Crystal record: Li6Pb4TaNbN8 (C2)

This crystal was modelled from Li3Ba2TaN4 (C2/c) by replacing 50% of the Ta by Nb in an ordered pattern, then replacing Ba by Pb.

Method
Structure relaxed by PBEsol in the program VASP. Also run on that structure: the hybrid HSE06 (VASP).

Computing times, on virtual CPUs of a shared Intel Xeon server
Method | k-points | One run
PBEsol (VASP) | 5×5×2 | 3.9 min on 2 CPUs
rMGGAC (VASP) | 5×5×2 | 22 min on 8 CPUs
LC-ωPBE (VASP) | 3×3×1 | 7.2 min on 8 CPUs
HSE06 (VASP) | 3×3×1 | 5.5 min on 8 CPUs
One run is the wall time to compute the 20-atom cell from scratch, at fixed geometry with those k-points, plus any analysis of its bands, orbitals and charges, which differs between methods.

An atom moved by 1.1 Å as the cell relaxed, so its bonds may not be those that it was built with. Spin-orbit coupling is left out of the properties listed below, though the crystal holds Pb. Optical values are for the mean permittivity over polarisations, from direct transitions, broadened by 0.1 eV or more, and lack excitons, local fields and phonons. They have a k-mesh of their own (8×8×4), which can leave them a few per cent off. For HSE06 they come from the transitions of PBEsol, all moved by the difference between the direct gaps, which can jump by a few tenths of an eV where that gap changes its k-point or its bands. The onset of absorption is not the band gap. In tests on known crystals, it was typically 23% too low in PBEsol and 8% too low in r2SCAN, but 9% too high with the hybrid HSE06.

Structure
The crystal is monoclinic, C2 (No. 5), with a = 10.486 Å, b = 5.541 Å, c = 11.172 Å, β = 117.1°. Its sites are Li 2b (0, 0.614, 1/2), 2a (0, 0.386, 0), 4c (0.1187, 0.396, 0.8440), 4c (0.1185, 0.605, 0.3438); N 4c (0.1573, 0.098, 0.0163), 4c (0.3436, 0.401, 0.4850), 4c (0.0179, 0.336, 0.6423), 4c (0.0177, 0.664, 0.1430); Pb 4c (0.1760, 0.118, 0.3440), 4c (0.3239, 0.382, 0.1569); Nb 2b (0, 0.121, 1/2); Ta 2a (0, 0.880, 0).

Stability
At 0 K, the machine-learned potential PET-MAD-S 1.6 finds no imaginary vibration in a supercell of 80 atoms.

Properties
Property | Method and value
Band gap (eV) | PBEsol gives 1.53, HSE06 gives 2.29
Formation energy (eV/atom) | PBEsol gives −0.434
Volume per atom (Å³) | PBEsol gives 14.45
Onset of strong absorption (10 per μm), in eV | PBEsol gives 2.28, HSE06 gives 2.97

In PBEsol the gap is indirect; the valence edge is mainly N p; the conduction edge is mainly Pb p and N p. LC-ωPBE typically makes a semiconductor's gap 4.5 eV too wide. The hybrid LC-ωPBE in the program VASP disagrees on the band gap, giving 6.94 eV. r2SCAN in the program VASP has no result, as its relaxation didn't settle in 14 steps.